Relaxed structures: ZrO2

Films of ZrO2 with (100) faces were cut to different thicknesses. Each has the bulk's composition, and bare surfaces. The in-plane lattice was held at the bulk's, and all atoms relaxed.

ZrO2 (Pca21), relaxed in LDA (VASP):
{"group": "Pca2_1", "cell": {"a": 5.219, "b": 5.024, "c": 5.037}, "sites": [["O", "4a", 0.132, 0.072, 0.8798], ["O", "4a", 0.2346, 0.5396, 0.4901], ["Zr", "4a", 0.0315, 0.2678, 0.2432]]}

The (100) surface of ZrO2 (Pca21), 5.2 Å film, relaxed in LDA (VASP):
12
Lattice="5.0235 0 0 0 5.0374 0 0 0 18.0529" pbc="T T F"
O 2.512 0.23 6.793
O 0 2.749 6.793
Zr 1.256 1.489 7.716
Zr 3.768 4.008 7.716
O 0 0.23 8.617
O 2.512 2.748 8.617
O 2.512 0.23 9.436
O 0 2.749 9.436
Zr 3.768 1.489 10.337
Zr 1.256 4.008 10.337
O 0 0.23 11.26
O 2.512 2.749 11.26

The (100) surface of ZrO2 (Pca21), 7.8 Å film, relaxed in LDA (VASP):
18
Lattice="5.0235 0 0 0 5.0374 0 0 0 20.6608" pbc="T T F"
O 2.512 0.229 6.779
O 5.023 2.748 6.781
Zr 1.256 1.488 7.716
Zr 3.767 4.007 7.717
O 5.021 0.232 8.648
O 2.509 2.75 8.651
O 2.51 0.231 9.369
O 5.02 2.751 9.372
Zr 3.767 1.488 10.331
Zr 1.257 4.007 10.33
O 0.003 0.232 11.289
O 2.514 2.75 11.292
O 2.515 0.231 12.01
O 0.002 2.75 12.012
Zr 1.256 1.488 12.943
Zr 3.767 4.006 12.945
O 0.001 0.229 13.88
O 2.512 2.748 13.881

The (100) surface of ZrO2 (Pca21), 10.4 Å film, relaxed in LDA (VASP):
24
Lattice="5.0235 0 0 0 5.0374 0 0 0 23.2686" pbc="T T F"
O 2.509 0.231 6.788
O 5.021 2.749 6.786
Zr 1.253 1.491 7.73
Zr 3.765 4.008 7.73
O 5.02 0.231 8.673
O 2.507 2.751 8.675
O 2.51 0.231 9.36
O 5.022 2.749 9.359
Zr 3.77 1.485 10.337
Zr 1.258 4.002 10.336
O 0.009 0.232 11.331
O 2.521 2.75 11.332
O 2.521 0.232 11.936
O 0.009 2.751 11.938
Zr 1.258 1.484 12.933
Zr 3.77 4.003 12.932
O 5.022 0.23 13.91
O 2.51 2.749 13.908
O 2.507 0.232 14.593
O 5.02 2.75 14.595
Zr 3.765 1.489 15.539
Zr 1.253 4.009 15.538
O 5.021 0.231 16.482
O 2.509 2.749 16.481
